Trigonal La2RuTe from first principles

This crystal was derived from La2PtSe (R-3m) by replacing Se by Te, then replacing Pt by Ir, then replacing Ir by Ru.

Our DFT code relaxed the cell in PBEsol, with our DFT code's soft PAW datasets, plane waves to 420 eV, Gaussian smearing of 0.1 eV. A copy was also relaxed with the machine-learned potential PET-OMat-S, r2SCAN (VASP) and the hybrid HSE06 (our DFT code).

Computing times, on virtual CPUs of a shared AMD EPYC server
Method | k-points | One run
PBEsol (our DFT code) | 10×10×10 | 39 s on 1 CPU
v2-sregTM (VASP) | 10×10×10 | not given
r2SCAN (VASP) | 10×10×10 | not given
HSE06 (our DFT code) | 10×10×10 | 40 s on 12 CPUs
PET-OMat-S | n/a | under 1 s on 1 CPU
One run is the wall time to compute the 4-atom cell from scratch, at fixed geometry with those k-points, plus any analysis of its bands, orbitals and charges, which differs between methods.

A machine-learned potential finds that this structure, once disturbed, distorts and gains at least 19 meV per atom.

The crystal is trigonal, R-3m (No. 166, hexagonal axes), with a = 4.252 Å, c = 22.055 Å. Its sites are Te 3b (0, 0, 1/2); La 6c (0, 0, 0.2646); Ru 3a (0, 0, 0).

At 0 K, PBEsol finds it unstable, with imaginary vibration at the zone centre (down to 90i cm⁻¹).

Property | PBEsol | PET-OMat-S | r2SCAN | HSE06
Formation energy (eV/atom) | −0.702 | −0.771 | −0.919 | −0.896
Volume per atom (Å³) | 28.77 | 30.16 | 30.13 | 29.83
Bulk modulus (GPa) | 64 | 59 | n/a | n/a
Shear modulus (GPa) | 26 | 24 | n/a | n/a
Debye temperature from elasticity (K) | 205 | 199 | n/a | n/a
Highest TO phonon at Γ (cm⁻¹) | 145 | 140 | 145 | 151

It has no band gap in PBEsol.